Relaxed structures: ZnSe

In ZnSe, every Zn atom was replaced by Be or Cd. Each began in the structure of ZnSe, and the atoms and the lattice relaxed within its symmetry.

ZnSe (F-43m), relaxed in AM05+U (VASP):
{"group": "F-43m", "cell": {"a": 5.583}, "sites": [["Se", "4d", 0.25, 0.25, 0.75], ["Zn", "4a", 0, 0, 0]]}

ZnSe (F-43m), relaxed in TPSS (VASP):
{"group": "F-43m", "cell": {"a": 5.685}, "sites": [["Se", "4d", 0.25, 0.25, 0.75], ["Zn", "4a", 0, 0, 0]]}

BeSe (F-43m), relaxed in AM05+U (VASP):
{"group": "F-43m", "cell": {"a": 5.143}, "sites": [["Be", "4a", 0, 0, 0], ["Se", "4d", 0.25, 0.25, 0.75]]}

CdSe (F-43m), relaxed in AM05+U (VASP):
{"group": "F-43m", "cell": {"a": 6.112}, "sites": [["Cd", "4a", 0, 0, 0], ["Se", "4d", 0.25, 0.25, 0.75]]}

CdSe (F-43m), relaxed in TPSS (VASP):
{"group": "F-43m", "cell": {"a": 6.197}, "sites": [["Cd", "4a", 0, 0, 0], ["Se", "4d", 0.25, 0.25, 0.75]]}
